Relaxed structures: Pb4Sn2S3Se3

The amount of Tl in Pb4Sn2S3Se3 was varied, by putting it in place of one Pb atom (site 1 of 4) in cells of 24 and 12 atoms. In each cell the atoms and the lattice relaxed.

Tl substituting for Pb (site 1 of 4) in Pb4Sn2S3Se3 (Cm), 12.5% Tl, relaxed in r2SCAN:
24
Lattice="-0.0025 -8.5215 -0.0031 -2.5153 4.2624 7.0119 -8.6524 2.1255 -6.9545" pbc="T T T"
Tl -8.613 -2.076 -6.9
S -7.39 -4.5 -5.179
S -7.262 0.15 -5.082
Sn -6.364 2.163 -3.552
Sn -6.26 -2.039 -3.368
Se -8.558 -2.157 -1.791
Se -8.534 2.101 -1.845
Se -4.95 -4.212 -1.734
Se -5.039 -0.105 -1.728
Pb -0.021 -8.484 0.028
Sn -3.961 -2.146 0.028
Sn -3.901 2.169 0.125
Pb -7.456 0.007 0.197
Pb -7.44 4.27 0.208
S -6.06 -2.131 1.624
Se -2.514 -0.021 1.637
Se -2.624 -4.305 1.675
S -6.025 2.096 1.677
Pb -1.357 -2.132 3.521
Pb -1.354 2.122 3.489
Pb -4.929 -4.239 3.632
Pb -4.933 0.035 3.652
S -3.704 2.149 5.109
S -3.623 -2.184 5.173

Tl substituting for Pb (site 1 of 4) in Pb4Sn2S3Se3 (Cm), 12.5% Tl, relaxed in PBEsol:
24
Lattice="0.0018 -8.3611 -0.0283 -2.4257 4.2042 6.8885 -8.5405 2.0692 -6.886" pbc="T T T"
S -7.256 -4.304 -5.077
S -7.252 0.069 -5.056
Sn -6.123 -2.088 -3.511
Sn -6.174 2.072 -3.53
Se -4.903 -4.154 -1.755
Se -8.44 -2.095 -1.807
Se -8.386 2.106 -1.816
Se -4.915 -0.021 -1.745
Sn -3.787 -2.083 -0.031
Tl -10.904 2.063 0.004
Sn -3.755 2.113 0.002
Pb -7.298 0.006 0.12
Pb -7.313 4.188 0.149
Se -2.495 -4.155 1.615
Se -2.47 0.016 1.615
S -5.985 -2.063 1.656
S -6.003 2.068 1.674
Pb -1.287 -2.067 3.446
Pb -1.28 2.113 3.446
Pb -4.852 0.009 3.507
Pb -4.826 4.184 3.501
S -3.666 -2.14 5.128
S -3.66 2.14 5.145
Pb -2.434 4.189 6.873

Tl substituting for Pb (site 1 of 4) in Pb4Sn2S3Se3 (Cm), 25% Tl, relaxed in r2SCAN:
12
Lattice="0.0051 -4.2039 -0.0015 2.4766 -0.0059 -7.0497 8.6763 2.0941 7.0526" pbc="T T T"
S 3.846 -2.108 -5.003
Pb 1.392 -2.104 -3.624
Sn 4.996 -0.007 -3.563
Se 2.606 -0.001 -1.887
Se 6.134 -2.107 -1.764
Sn 7.56 -0.01 -0.14
Tl 0.092 -0.007 -0.042
Pb 3.757 -2.108 0.124
Se 8.587 -2.108 1.655
S 4.709 -0.002 1.878
Pb 6.201 -2.115 3.536
S 7.151 -0.006 5.311

Tl substituting for Pb (site 1 of 4) in Pb4Sn2S3Se3 (Cm), 25% Tl, relaxed in PBEsol:
12
Lattice="0.0144 -4.1711 -0.0102 2.4005 -0.026 -6.9629 8.4385 2.0731 6.9819" pbc="T T T"
S 3.717 -2.114 -4.98
Sn 4.839 -0.028 -3.552
Pb 1.234 -2.089 -3.521
Se 2.528 -0.004 -1.845
Se 5.982 -2.103 -1.733
Sn 7.282 -0.02 -0.109
Tl 0.073 -0.031 -0.023
Pb 3.633 -2.096 0.133
Se 8.369 -2.096 1.641
S 4.715 -0.008 1.797
Pb 6.048 -2.114 3.506
S 7.054 -0.016 5.242
